Relaxed structures: BaZn2Si

The crystal structure of BaZn2Si was changed from R3m to P63/mmc, Pmmn or Cmcm. The composition was held, and the atoms and the lattice relaxed within each structure's symmetry.

BaZn2Si (R3m), relaxed in BEEF-vdW (VASP):
{"group": "R3m", "cell": {"a": 4.36, "c": 18.301}, "sites": [["Ba", "3a", 0, 0, 0.9984], ["Si", "3a", 0, 0, 0.2047], ["Zn", "3a", 0, 0, 0.5196], ["Zn", "3a", 0, 0, 0.7891]]}

BaZn2Si (R3m), relaxed in r2SCAN+SOC (our DFT code):
{"group": "R3m", "cell": {"a": 4.247, "c": 18.318}, "sites": [["Ba", "3a", 0, 0, 0.0001], ["Si", "3a", 0, 0, 0.7936], ["Zn", "3a", 0, 0, 0.2032], ["Zn", "3a", 0, 0, 0.4912]]}

BaZn2Si (R3m), relaxed in HSEsol (our DFT code):
{"group": "R3m", "cell": {"a": 4.244, "c": 18.08}, "sites": [["Ba", "3a", 0, 0, 0.9986], ["Si", "3a", 0, 0, 0.2072], ["Zn", "3a", 0, 0, 0.5093], ["Zn", "3a", 0, 0, 0.7968]]}

BaZn2Si (P63/mmc), relaxed in r2SCAN (our DFT code):
{"group": "P6_3/mmc", "cell": {"a": 4.303, "c": 11.744}, "sites": [["Ba", "2c", "1/3", "2/3", 0.25], ["Si", "2a", 0, 0, 0], ["Zn", "4f", "1/3", "2/3", 0.5595]]}

BaZn2Si (P63/mmc), relaxed in PBEsol (our DFT code):
{"group": "P6_3/mmc", "cell": {"a": 4.295, "c": 11.332}, "sites": [["Ba", "2c", "1/3", "2/3", 0.25], ["Si", "2a", 0, 0, 0], ["Zn", "4f", "1/3", "2/3", 0.5611]]}

BaZn2Si (P63/mmc), relaxed in BEEF-vdW (VASP):
{"group": "P6_3/mmc", "cell": {"a": 4.436, "c": 11.408}, "sites": [["Ba", "2c", "1/3", "2/3", 0.25], ["Si", "2a", 0, 0, 0], ["Zn", "4f", "1/3", "2/3", 0.5654]]}

BaZn2Si (P63/mmc), relaxed in r2SCAN+SOC (our DFT code):
{"group": "P6_3/mmc", "cell": {"a": 4.302, "c": 11.744}, "sites": [["Ba", "2c", "1/3", "2/3", 0.25], ["Si", "2a", 0, 0, 0], ["Zn", "4f", "1/3", "2/3", 0.5595]]}

BaZn2Si (P63/mmc), relaxed in HSEsol (our DFT code):
{"group": "P6_3/mmc", "cell": {"a": 4.324, "c": 11.373}, "sites": [["Ba", "2c", "1/3", "2/3", 0.25], ["Si", "2a", 0, 0, 0], ["Zn", "4f", "1/3", "2/3", 0.5627]]}

BaZn2Si (Pmmn), relaxed in PBEsol (our DFT code):
{"group": "Pmmn", "origin": 2, "cell": {"a": 4.309, "b": 5.671, "c": 7.027}, "sites": [["Ba", "2a", 0.25, 0.25, 0.0761], ["Si", "2b", 0.25, 0.75, 0.3068], ["Zn", "4e", 0.25, 0.5093, 0.615]]}

BaZn2Si (Pmmn), relaxed in BEEF-vdW (VASP):
{"group": "Pmmn", "origin": 2, "cell": {"a": 4.476, "b": 5.845, "c": 7.108}, "sites": [["Ba", "2a", 0.25, 0.25, 0.0757], ["Si", "2b", 0.25, 0.75, 0.3048], ["Zn", "4e", 0.25, 0.5098, 0.618]]}

BaZn2Si (Pmmn), relaxed in r2SCAN+SOC (our DFT code):
{"group": "Pmmn", "origin": 2, "cell": {"a": 4.366, "b": 5.71, "c": 7.157}, "sites": [["Ba", "2a", 0.25, 0.25, 0.0747], ["Si", "2b", 0.25, 0.75, 0.31], ["Zn", "4e", 0.25, 0.5124, 0.6143]]}

BaZn2Si (Pmmn), relaxed in HSEsol (our DFT code):
{"group": "Pmmn", "origin": 2, "cell": {"a": 4.364, "b": 5.633, "c": 7.109}, "sites": [["Ba", "2a", 0.25, 0.25, 0.0722], ["Si", "2b", 0.25, 0.75, 0.3065], ["Zn", "4e", 0.25, 0.5124, 0.6163]]}

BaZn2Si (Cmcm), relaxed in PBEsol (our DFT code):
{"group": "Cmcm", "cell": {"a": 4.163, "b": 12.165, "c": 6.957}, "sites": [["Ba", "4c", 0, 0.0508, 0.75], ["Si", "4c", 0, 0.2301, 0.25], ["Zn", "8f", 0, 0.3321, 0.5651]]}

BaZn2Si (Cmcm), relaxed in BEEF-vdW (VASP):
{"group": "Cmcm", "cell": {"a": 4.273, "b": 12.281, "c": 7.198}, "sites": [["Ba", "4c", 0, 0.0537, 0.75], ["Si", "4c", 0, 0.2274, 0.25], ["Zn", "8f", 0, 0.3359, 0.5637]]}

BaZn2Si (Cmcm), relaxed in r2SCAN+SOC (our DFT code):
{"group": "Cmcm", "cell": {"a": 4.185, "b": 12.458, "c": 7.028}, "sites": [["Ba", "4c", 0, 0.0503, 0.75], ["Si", "4c", 0, 0.2308, 0.25], ["Zn", "8f", 0, 0.3291, 0.5662]]}

BaZn2Si (Cmcm), relaxed in HSEsol (our DFT code):
{"group": "Cmcm", "cell": {"a": 4.195, "b": 12.17, "c": 7.011}, "sites": [["Ba", "4c", 0, 0.0516, 0.75], ["Si", "4c", 0, 0.2295, 0.25], ["Zn", "8f", 0, 0.3327, 0.5652]]}

BaZn2Si (Cmcm), relaxed in HSE06 (our DFT code):
{"group": "Cmcm", "cell": {"a": 4.243, "b": 12.302, "c": 7.128}, "sites": [["Ba", "4c", 0, 0.0523, 0.75], ["Si", "4c", 0, 0.2289, 0.25], ["Zn", "8f", 0, 0.3331, 0.5649]]}
